BaZnSe2 (Pnma)

The starting structure is a calculated one from the Alexandria database (agm005743743).

Method
We optimised the atoms and lattice with plane-wave HSE06 in VASP, keeping the symmetry. For comparison we relaxed it with r2SCAN (VASP), the machine-learned potential PET-MAD-S 1.6 and PBEsol (VASP).

Computing times, on virtual CPUs of a shared Intel Xeon server
Method | k-points | One run
HSE06 (VASP) | 2×3×1 | 8 min on 16 CPUs
PBEsol (VASP) | 4×7×2 | 4.1 min on 8 CPUs
r2SCAN (VASP) | 4×7×2 | 6.8 min on 16 CPUs
PET-MAD-S 1.6 | n/a | under 1 s on 1 CPU
One run is the wall time to compute the 16-atom cell from scratch, at fixed geometry with those k-points, plus any analysis of its bands, orbitals and charges, which differs between methods. Semilocal runs correct the energies, forces and stresses of HSE06 (VASP) for a coarse k-mesh, and a single run's time leaves them out.

The HSE06 k-mesh is coarse, which can put its gap about 0.1 eV off.

Properties
Property | Method and value
Band gap (eV) | HSE06 gives 2.92, r2SCAN gives 2.34, PBEsol gives 1.76
Formation energy (eV/atom) | HSE06 gives −1.535, r2SCAN gives −1.564, PET-MAD-S 1.6 gives −1.592, PBEsol gives −1.325
Volume per atom (Å³) | HSE06 gives 29.63, r2SCAN gives 29.57, PET-MAD-S 1.6 gives 29.37, PBEsol gives 28.41
Bulk modulus (GPa) | PET-MAD-S 1.6 gives 39, PBEsol gives 40
Harmonic-mean electron mass (m_e) | r2SCAN gives 0.471, PBEsol gives 0.462
Shear modulus (GPa) | PET-MAD-S 1.6 gives 19, PBEsol gives 18
Debye temperature from elasticity (K) | PET-MAD-S 1.6 gives 207, PBEsol gives 200
Highest TO phonon at Γ (cm⁻¹) | PET-MAD-S 1.6 gives 265, PBEsol gives 260

In HSE06 the gap is direct; the valence edge is mainly Se p.

Stability
At 0 K, PBEsol finds no imaginary vibration at the zone centre.

Structure
The crystal is orthorhombic, Pnma (No. 62), with a = 7.281 Å, b = 4.230 Å, c = 15.392 Å. Its sites are Zn 4c (0.389, 1/4, 0.0634); Se 4c (0.222, 1/4, 0.4795), 4c (0.266, 1/4, 0.2062); Ba 4c (0.049, 1/4, 0.8424). Ba has 7 Se at 3.21 to 3.63 Å; Zn has 4 Se at 2.37 to 2.61 Å.